Relaxed structures: Ba2MnZn2As2O2

In Ba2MnZn2As2O2, the spins of the Mn atoms were started parallel, alternating in sign from one plane of Mn to the next, or absent. The atoms, the lattice and the sizes of the moments relaxed in each state.

Ba2MnZn2As2O2 (I4/mmm), spins ferromagnetic, relaxed in PBEsol (VASP):
{"group": "I4/mmm", "cell": {"a": 4.175, "c": 19.075}, "sites": [["As", "4e", 0, 0, 0.1729], ["Ba", "4e", 0, 0, 0.4074], ["Mn", "2a", 0, 0, 0], ["O", "4c", 0, 0.5, 0], ["Zn", "4d", 0, 0.5, 0.25]]}

Ba2MnZn2As2O2 (I4/mmm), spins alternating (001) planes, relaxed in PBEsol (VASP):
{"group": "I4/mmm", "cell": {"a": 4.177, "c": 19.044}, "sites": [["As", "4e", 0, 0, 0.1729], ["Ba", "4e", 0, 0, 0.4074], ["Mn", "2a", 0, 0, 0], ["O", "4c", 0, 0.5, 0], ["Zn", "4d", 0, 0.5, 0.25]]}

Ba2MnZn2As2O2 (started in I4/mmm), spins alternating (110) planes, relaxed in PBEsol (VASP):
{"group": "Fmmm", "cell": {"a": 5.906, "b": 5.907, "c": 19.211}, "sites": [["As", "8i", 0, 0, 0.1728], ["Ba", "8i", 0, 0, 0.4094], ["Mn", "4a", 0, 0, 0], ["O", "8e", 0.25, 0.25, 0], ["Zn", "8f", 0.25, 0.25, 0.25]]}

Ba2MnZn2As2O2 (started in I4/mmm), spins alternating (101) planes, relaxed in PBEsol (VASP):
{"group": "C2/m", "cell": {"a": 19.499, "b": 4.193, "c": 4.169, "beta": 102.32}, "sites": [["As", "4i", 0.1728, 0, 0.1732], ["Ba", "4i", 0.0921, 0.5, 0.5921], ["Mn", "2a", 0, 0, 0], ["O", "2b", 0, 0.5, 0], ["O", "2c", 0, 0, 0.5], ["Zn", "4i", 0.25, 0.5, 0.2499]]}

Ba2MnZn2As2O2 (I4/mmm), no spin, relaxed in PBEsol (VASP):
{"group": "I4/mmm", "cell": {"a": 3.873, "c": 21.903}, "sites": [["As", "4e", 0, 0, 0.1771], ["Ba", "4e", 0, 0, 0.412], ["Mn", "2a", 0, 0, 0], ["O", "4c", 0, 0.5, 0], ["Zn", "4d", 0, 0.5, 0.25]]}
